Relaxed structures: LiSrZnF6

One point defect at a time was put into LiSrZnF6: F vacancy; Li interstitial. The perfect cell has 27 atoms. Its lattice was held, and the atoms relaxed.

LiSrZnF6 (P312), relaxed in r2SCAN:
{"group": "P312", "cell": {"a": 5.133, "c": 5.235}, "sites": [["F", "6l", 0.3414, 0.0434, 0.7877], ["Li", "1a", 0, 0, 0], ["Sr", "1d", "1/3", "2/3", 0.5], ["Zn", "1e", "2/3", "1/3", 0]]}

LiSrZnF6 (P312), relaxed in PBEsol:
{"group": "P312", "cell": {"a": 5.148, "c": 5.209}, "sites": [["F", "6l", 0.3416, 0.0416, 0.7864], ["Li", "1a", 0, 0, 0], ["Sr", "1d", "1/3", "2/3", 0.5], ["Zn", "1e", "2/3", "1/3", 0]]}

A neutral F vacancy in LiSrZnF6 (P312), 27-atom cell, relaxed in r2SCAN:
26
Lattice="-2.5667 -4.4457 5.2346 5.1335 0 5.2346 -2.5667 4.4457 5.2346" pbc="T T T"
F -0.591 -1.444 4.106
F -0.997 1.305 4.134
Zn -0.018 -2.955 5.256
Li -0.207 -0.091 5.327
F 1.076 1.074 6.026
F -1.661 -2.971 6.3
F 3.565 0.236 6.346
F -1.836 2.972 6.329
F 0.691 -1.54 6.354
F -1.618 0.277 6.473
Sr 0.177 2.575 7.654
Sr -2.606 -1.416 7.91
Sr 2.619 -1.448 7.863
F 1.554 -3.164 9.257
F 1.607 0.216 9.345
F -3.532 0.268 9.345
F -0.634 -1.591 9.365
F -0.976 1.331 9.388
F 1.837 2.968 9.362
Zn 0.193 -2.851 10.52
Li -5.105 -0.002 10.453
Zn 2.545 1.52 10.484
Li -0.04 0.051 10.564
F -1.766 0.091 11.587
F 0.97 1.371 11.595
F 0.542 -1.412 11.773

A neutral F vacancy in LiSrZnF6 (P312), 27-atom cell, relaxed in PBEsol:
26
Lattice="-2.574 -4.4583 5.2088 5.148 0 5.2088 -2.574 4.4583 5.2088" pbc="T T T"
F -0.63 -1.462 4.087
F -0.995 1.31 4.105
Zn -0.016 -2.966 5.23
Li -0.215 -0.093 5.298
F 1.07 1.088 6.015
F -1.653 -2.999 6.301
F 0.698 -1.536 6.318
F 3.563 0.223 6.318
F -1.824 2.967 6.307
F -1.651 0.254 6.432
Sr 0.183 2.597 7.613
Sr 2.61 -1.449 7.821
Sr -2.608 -1.432 7.873
F 1.565 -3.158 9.215
F -0.646 -1.596 9.314
F -3.526 0.243 9.304
F 1.609 0.223 9.279
F -0.975 1.358 9.326
F 1.843 2.976 9.305
Li -5.115 -0.003 10.411
Zn 2.552 1.524 10.429
Zn 0.19 -2.854 10.477
Li -0.033 0.061 10.504
F -1.758 0.091 11.538
F 0.964 1.398 11.536
F 0.571 -1.406 11.715

A neutral Li interstitial in LiSrZnF6 (P312), 27-atom cell, relaxed in r2SCAN:
{"group": "R32", "cell": {"a": 8.891, "c": 15.704}, "sites": [["F", "18f", 0.0683, 0.8685, 0.7329], ["F", "18f", 0.0788, 0.8638, 0.0743], ["F", "18f", 0.0967, 0.8892, 0.4142], ["Li", "3a", 0, 0, 0], ["Li", "3b", 0, 0, 0.5], ["Li", "6c", 0, 0, 0.3379], ["Sr", "9e", 0, 0.3642, 0.5], ["Zn", "9d", 0, 0.6557, 0]]}

A neutral Li interstitial in LiSrZnF6 (P312), 27-atom cell, relaxed in PBEsol:
{"group": "R32", "cell": {"a": 8.917, "c": 15.626}, "sites": [["F", "18f", 0.069, 0.8674, 0.7351], ["F", "18f", 0.0832, 0.8667, 0.0735], ["F", "18f", 0.0959, 0.889, 0.4138], ["Li", "3a", 0, 0, 0], ["Li", "3b", 0, 0, 0.5], ["Li", "6c", 0, 0, 0.3354], ["Sr", "9e", 0, 0.3608, 0.5], ["Zn", "9d", 0, 0.6571, 0]]}
